Computed properties of Hf4NbWAl6 (C2/m)

Hf4NbWAl6 was built from Ti2TaAl3 (Cmmm) by replacing 50% of the Ta by W in an ordered pattern, then replacing Ta by Nb, then replacing Ti by Hf.

How was it computed?
Structure relaxed by r2SCAN in our DFT code. Relaxed separately: the hybrid HSE06 (our DFT code), PBEsol (our DFT code) and the machine-learned potential PET-OMat-S.

Computing times, on virtual CPUs of a shared AMD EPYC server
Method | k-points | One run
r2SCAN (our DFT code) | 6×6×6 | 2.6 min on 1 CPU
r2SCAN (VASP) | 6×6×6 | not given
PBEsol (our DFT code) | 6×6×6 | 83 s on 1 CPU
r2SCAN (our DFT code, second run) | 6×6×6 | 2.9 min on 4 CPUs
MS-PBEl (VASP) | 6×6×6 | not given
HISS (our DFT code) | 6×6×6 | 77 s on 8 CPUs
HSE06 (our DFT code) | 6×6×6 | 2.9 min on 8 CPUs
PET-OMat-S | n/a | under 1 s on 1 CPU
One run is the wall time to compute the 12-atom cell from scratch, at fixed geometry with those k-points, plus any analysis of its bands, orbitals and charges, which differs between methods.

HSE06 tends to make a metal's bands too wide and its moments too large, so a GGA is often nearer to measurement. The density of states is a broadened average over interpolated bands, and can be 20% or more from the value at the Fermi level itself.

Where are the atoms?
data_Hf4NbWAl6
_symmetry_space_group_name_H-M 'C2/m'
_symmetry_Int_Tables_number 12
_cell_length_a 8.305
_cell_length_b 8.348
_cell_length_c 6.442
_cell_angle_alpha 90
_cell_angle_beta 108.8
_cell_angle_gamma 90
loop_
_atom_site_label
_atom_site_fract_x
_atom_site_fract_y
_atom_site_fract_z
Al1 0.25 0.25 0
Al2 0.0814 0.2498 0.3254
Hf1 0.1665 0 0.6793
Hf2 0.3272 0 0.3221
W1 0 0 0
Nb1 0 0.5 0

What does the calculation predict?
Property | r2SCAN | HSE06 | PBEsol | PET-OMat-S
Formation energy (eV/atom) | −0.317 | −0.298 | −0.284 | −0.273
Volume per atom (Å³) | 17.62 | 17.69 | 17.35 | 17.93
Bulk modulus (GPa) | n/a | 132 | 133 | 122
Density of states within 0.4 eV of E_F (states/eV per atom) | 0.54 | 0.46 | 0.60 | n/a
Shear modulus (GPa) | n/a | 70 | 63 | 44
Debye temperature from elasticity (K) | n/a | 353 | 336 | 282
Highest phonon at Γ (cm⁻¹) | 328 | 326 | 321 | 308

It has no band gap in r2SCAN. It has none in HISS or HSE06 either.

What is known of its stability?
At 0 K, r2SCAN finds it unstable, with imaginary vibration at the zone centre (down to 48i cm⁻¹).